Relaxed structures: Na

Films of Na with (0001) faces were cut to different thicknesses. Each has the bulk's composition, and bare surfaces. The in-plane lattice was held at the bulk's, and all atoms relaxed.

The (0001) surface of Na (P63/mmc), 6.2 Å film, relaxed in PBEsol (VASP) (doubtful):
2
Lattice="3.6574 0 0 -1.8287 3.1674 0 0 0 16.0945" pbc="T T F"
Na 0 2.112 6.553
Na 1.829 1.056 9.541

The (0001) surface of Na (P63/mmc), 9.3 Å film, relaxed in PBEsol (VASP) (doubtful):
3
Lattice="3.6574 0 0 -1.8287 3.1674 0 0 0 19.1891" pbc="T T F"
Na 0 2.112 6.517
Na 1.829 1.056 9.595
Na 0 2.112 12.672

The (0001) surface of Na (P63/mmc), 12.4 Å film, relaxed in PBEsol (VASP) (doubtful):
4
Lattice="3.6574 0 0 -1.8287 3.1674 0 0 0 22.2836" pbc="T T F"
Na 0 2.112 6.546
Na 1.829 1.056 9.594
Na 0 2.112 12.69
Na 1.829 1.056 15.737

The (0001) surface of Na (P63/mmc), 15.5 Å film, relaxed in PBEsol (VASP) (doubtful):
5
Lattice="3.6574 0 0 -1.8287 3.1674 0 0 0 25.3782" pbc="T T F"
Na 0 2.112 6.578
Na 1.829 1.056 9.604
Na 0 2.112 12.689
Na 1.829 1.056 15.774
Na 0 2.112 18.8
